Relaxed structures: Zr3Pt4Sb4

One point defect at a time was put into Zr3Pt4Sb4: Sb vacancy (8-fold site); Zr-on-Sb antisite (4-fold site); Pt vacancy. The perfect cell has 33 atoms. Its lattice was held, and the atoms relaxed.

A neutral Sb vacancy (8-fold site) in Zr3Pt4Sb4 (I-42m), 33-atom cell, spin-polarized, relaxed in r2SCAN:
32
Lattice="-3.1908 3.1908 -6.2684 3.1908 -3.1908 -6.2684 -12.7632 -6.3816 0" pbc="T T T"
Pt -7.877 -4.839 -10.877
Pt -4.883 -1.501 -10.898
Sb -9.607 -3.173 -9.611
Sb -3.191 -3.191 -9.607
Zr -9.572 -6.382 -9.425
Zr -6.401 -3.191 -9.411
Zr -3.188 -0.01 -9.404
Sb -12.753 -6.371 -9.203
Pt -11.029 -4.736 -7.923
Pt -4.707 -4.682 -7.913
Pt -8.079 -1.692 -7.906
Pt -1.675 -1.7 -7.913
Zr -15.919 -3.193 -6.263
Zr -9.608 -3.188 -6.263
Sb -6.393 -3.185 -6.271
Zr -3.191 -3.191 -6.275
Sb 0.012 -3.197 -6.271
Sb -3.182 -0.005 -6.283
Sb -9.572 -6.382 -6.24
Pt -8.086 -4.67 -4.623
Pt -4.69 -1.69 -4.63
Pt 1.704 -1.712 -4.623
Pt -1.695 1.648 -4.609
Sb -12.729 -6.4 -3.343
Zr -9.572 -6.382 -3.085
Zr -6.385 -3.181 -3.135
Zr -3.171 0 -3.142
Sb -9.583 -3.201 -2.935
Sb -3.191 -3.191 -2.93
Pt -11.306 -4.836 -1.654
Pt -1.493 -1.499 -1.637
Sb -6.391 -3.186 -0.015

A neutral Sb vacancy (8-fold site) in Zr3Pt4Sb4 (I-42m), 33-atom cell, spin-polarized, relaxed in PBEsol:
32
Lattice="-3.1694 3.1694 -6.2299 3.1694 -3.1694 -6.2299 -12.6774 -6.3387 0" pbc="T T T"
Pt -7.831 -4.803 -10.812
Pt -4.849 -1.495 -10.837
Sb -9.544 -3.149 -9.553
Sb -3.169 -3.169 -9.548
Zr -9.508 -6.339 -9.36
Zr -6.361 -3.17 -9.35
Zr -3.167 -0.011 -9.346
Sb -12.671 -6.332 -9.147
Pt -10.965 -4.705 -7.872
Pt -4.676 -4.653 -7.859
Pt -1.662 -1.685 -7.859
Pt -8.025 -1.676 -7.848
Sb -9.508 -6.339 -6.204
Sb -3.182 -6.333 -6.243
Zr -15.805 -3.175 -6.224
Zr -9.55 -3.164 -6.224
Sb -6.35 -3.161 -6.232
Zr -3.169 -3.169 -6.236
Sb 0.011 -3.178 -6.232
Sb -3.157 -0.006 -6.243
Pt -8.029 -4.639 -4.605
Pt -4.659 -1.674 -4.607
Pt 1.69 -1.7 -4.605
Pt -1.677 1.634 -4.582
Sb -12.642 -6.359 -3.323
Zr -9.508 -6.339 -3.08
Zr -6.341 -3.158 -3.117
Zr -3.147 0 -3.121
Sb -9.515 -3.176 -2.917
Sb -3.169 -3.169 -2.908
Pt -11.221 -4.803 -1.642
Pt -1.483 -1.493 -1.618

A neutral Sb vacancy (8-fold site) in Zr3Pt4Sb4 (I-42m), 33-atom cell, spin-polarized, relaxed in r2SCAN+D3(BJ):
32
Lattice="-3.1755 3.1755 -6.2365 3.1755 -3.1755 -6.2365 -12.7019 -6.351 0" pbc="T T T"
Pt -4.857 -1.498 -10.85
Pt -7.857 -4.813 -10.835
Sb -9.567 -3.159 -9.562
Sb -3.175 -3.175 -9.564
Zr -9.526 -6.351 -9.375
Zr -6.377 -3.177 -9.368
Zr -3.172 -0.012 -9.358
Sb -12.689 -6.346 -9.155
Pt -10.988 -4.719 -7.867
Pt -4.689 -4.659 -7.872
Pt -8.04 -1.68 -7.862
Pt -1.662 -1.692 -7.872
Sb -3.162 -0.006 -6.254
Sb -9.526 -6.351 -6.201
Zr -15.834 -3.18 -6.23
Zr -9.569 -3.171 -6.23
Sb -6.365 -3.169 -6.24
Zr -3.175 -3.175 -6.246
Sb 0.015 -3.182 -6.24
Pt -8.048 -4.648 -4.601
Pt -4.669 -1.677 -4.614
Pt 1.698 -1.703 -4.601
Pt -1.669 1.638 -4.598
Sb -12.661 -6.368 -3.326
Zr -9.526 -6.351 -3.057
Zr -6.355 -3.163 -3.121
Zr -3.15 0.001 -3.131
Sb -9.54 -3.181 -2.918
Sb -3.175 -3.175 -2.913
Pt -11.241 -4.807 -1.63
Pt -1.487 -1.495 -1.626
Sb -6.365 -3.169 -0.017

A neutral Zr-on-Sb antisite (4-fold site) in Zr3Pt4Sb4 (I-42m), 33-atom cell, relaxed in r2SCAN:
{"group": "Fmm2", "cell": {"a": 9.025, "b": 27.075, "c": 12.537}, "sites": [["Pt", "8c", 0, 0.0794, 0.1287], ["Pt", "8c", 0, 0.0879, 0.6343], ["Pt", "8c", 0, 0.2454, 0.6321], ["Pt", "8d", 0.2251, 0, 0.8581], ["Pt", "16e", 0.2347, 0.168, 0.372], ["Sb", "4a", 0, 0, 0.2616], ["Sb", "8b", 0.25, 0.25, 0.0029], ["Sb", "8c", 0, 0.1672, 0.2351], ["Sb", "8c", 0, 0.1674, 0.7689], ["Sb", "16e", 0.2483, 0.0834, 0.5008], ["Zr", "4a", 0, 0, 0.7217], ["Zr", "4a", 0, 0, 0.9971], ["Zr", "8b", 0.25, 0.25, 0.2517], ["Zr", "8c", 0, 0.1677, 0.501], ["Zr", "16e", 0.2457, 0.0854, 0.2507]]}

A neutral Zr-on-Sb antisite (4-fold site) in Zr3Pt4Sb4 (I-42m), 33-atom cell, relaxed in PBEsol:
{"group": "Fmm2", "cell": {"a": 8.964, "b": 26.893, "c": 12.46}, "sites": [["Pt", "8c", 0, 0.0796, 0.1281], ["Pt", "8c", 0, 0.0877, 0.6338], ["Pt", "8c", 0, 0.2454, 0.6318], ["Pt", "8d", 0.2254, 0, 0.8586], ["Pt", "16e", 0.2353, 0.1679, 0.3726], ["Sb", "4a", 0, 0, 0.2617], ["Sb", "8b", 0.25, 0.25, 0.003], ["Sb", "8c", 0, 0.1672, 0.2352], ["Sb", "8c", 0, 0.1673, 0.7691], ["Sb", "16e", 0.2485, 0.0833, 0.5004], ["Zr", "4a", 0, 0, 0.7223], ["Zr", "4a", 0, 0, 0.9975], ["Zr", "8b", 0.25, 0.25, 0.2519], ["Zr", "8c", 0, 0.1675, 0.5012], ["Zr", "16e", 0.2457, 0.0854, 0.2504]]}

A neutral Zr-on-Sb antisite (4-fold site) in Zr3Pt4Sb4 (I-42m), 33-atom cell, relaxed in r2SCAN+D3(BJ):
{"group": "Fmm2", "cell": {"a": 8.982, "b": 26.945, "c": 12.473}, "sites": [["Pt", "8c", 0, 0.0796, 0.8718], ["Pt", "8c", 0, 0.0879, 0.3662], ["Pt", "8c", 0, 0.2455, 0.3681], ["Pt", "8d", 0.2257, 0, 0.1415], ["Pt", "16e", 0.2354, 0.1679, 0.6275], ["Sb", "4a", 0, 0, 0.7382], ["Sb", "8b", 0.25, 0.25, 0.497], ["Sb", "8c", 0, 0.1672, 0.765], ["Sb", "8c", 0, 0.1673, 0.2307], ["Sb", "16e", 0.2482, 0.0833, 0.4994], ["Zr", "4a", 0, 0, 0.0028], ["Zr", "4a", 0, 0, 0.2787], ["Zr", "8b", 0.25, 0.25, 0.2481], ["Zr", "8c", 0, 0.1677, 0.4989], ["Zr", "16e", 0.2456, 0.0855, 0.7494]]}

A neutral Pt vacancy in Zr3Pt4Sb4 (I-42m), 33-atom cell, relaxed in r2SCAN:
32
Lattice="-3.1908 3.1908 -6.2684 3.1908 -3.1908 -6.2684 -12.7632 -6.3816 0" pbc="T T T"
Sb -6.395 -3.181 -12.514
Pt -7.905 -4.879 -10.875
Pt -4.877 -1.482 -10.881
Sb -9.586 -3.2 -9.591
Sb -3.182 -3.178 -9.591
Zr -9.683 -6.482 -9.504
Zr -6.392 -3.176 -9.387
Zr -3.176 0.009 -9.395
Sb 0.047 -0.047 -9.282
Pt -11.067 -4.726 -7.915
Pt -4.706 -4.681 -7.894
Pt -8.082 -1.676 -7.894
Pt -1.656 -1.696 -7.915
Sb -9.567 -6.409 -6.285
Sb -12.777 -3.163 -6.258
Zr -9.595 -3.198 -6.264
Zr -3.184 -3.169 -6.264
Sb 0.028 -3.197 -6.285
Sb -3.219 0.013 -6.258
Sb -6.391 -3.178 -6.245
Zr -3.074 3.074 -6.168
Pt 1.706 -1.706 -4.656
Pt -8.09 -4.695 -4.612
Pt -4.693 -1.667 -4.607
Sb -0.018 0.018 -3.338
Zr -3.09 0.111 -3.236
Zr -9.581 -6.396 -3.126
Zr -6.397 -3.18 -3.118
Sb -9.608 -3.189 -2.926
Sb -3.192 -3.155 -2.926
Pt -11.292 -4.883 -1.64
Pt -1.499 -1.471 -1.64

A neutral Pt vacancy in Zr3Pt4Sb4 (I-42m), 33-atom cell, relaxed in PBEsol:
32
Lattice="-3.1694 3.1694 -6.2299 3.1694 -3.1694 -6.2299 -12.6774 -6.3387 0" pbc="T T T"
Pt -7.859 -4.849 -10.814
Pt -4.842 -1.476 -10.821
Sb -9.524 -3.18 -9.532
Sb -3.159 -3.154 -9.532
Zr -9.623 -6.442 -9.444
Zr -6.351 -3.156 -9.332
Zr -3.155 0.011 -9.337
Sb 0.047 -0.047 -9.229
Pt -11.002 -4.699 -7.859
Pt -1.64 -1.675 -7.859
Pt -4.678 -4.652 -7.843
Pt -8.026 -1.661 -7.843
Sb -9.502 -6.366 -6.246
Sb -3.185 -6.33 -6.208
Sb -12.694 -3.16 -6.217
Zr -9.531 -3.177 -6.226
Sb -6.347 -3.153 -6.208
Sb 0.027 -3.175 -6.246
Zr -3.162 -3.146 -6.226
Sb -3.179 0.017 -6.217
Zr -3.051 3.051 -6.12
Pt -8.032 -4.666 -4.591
Pt 1.688 -1.688 -4.632
Pt -4.66 -1.649 -4.584
Sb -0.023 0.023 -3.331
Zr -3.066 0.115 -3.215
Zr -9.519 -6.353 -3.107
Zr -6.352 -3.157 -3.102
Sb -9.544 -3.17 -2.906
Sb -3.169 -3.133 -2.906
Pt -11.215 -4.855 -1.622
Pt -1.484 -1.463 -1.622

A neutral Pt vacancy in Zr3Pt4Sb4 (I-42m), 33-atom cell, relaxed in r2SCAN+D3(BJ):
32
Lattice="-3.1755 3.1755 -6.2365 3.1755 -3.1755 -6.2365 -12.7019 -6.351 0" pbc="T T T"
Sb -6.366 -3.167 -12.45
Pt -7.873 -4.856 -10.824
Pt -4.851 -1.479 -10.831
Zr -9.643 -6.457 -9.459
Sb -9.541 -3.186 -9.545
Sb -3.165 -3.161 -9.545
Zr -6.362 -3.161 -9.34
Zr -3.161 0.01 -9.348
Sb 0.045 -0.045 -9.233
Pt -11.02 -4.708 -7.869
Pt -4.687 -4.662 -7.851
Pt -8.04 -1.664 -7.851
Pt -1.643 -1.682 -7.869
Sb -9.52 -6.379 -6.254
Sb 0.028 -3.182 -6.254
Sb -12.718 -3.159 -6.224
Zr -9.549 -3.183 -6.232
Sb -6.359 -3.161 -6.214
Zr -3.168 -3.153 -6.232
Sb -3.192 0.016 -6.224
Zr -3.054 3.054 -6.128
Pt -8.048 -4.676 -4.594
Pt -4.671 -1.654 -4.588
Pt 1.692 -1.692 -4.639
Sb -0.022 0.022 -3.331
Zr -3.069 0.117 -3.222
Zr -9.536 -6.365 -3.111
Zr -6.365 -3.164 -3.104
Sb -9.563 -3.175 -2.907
Sb -3.176 -3.139 -2.907
Pt -11.236 -4.86 -1.626
Pt -1.491 -1.466 -1.626
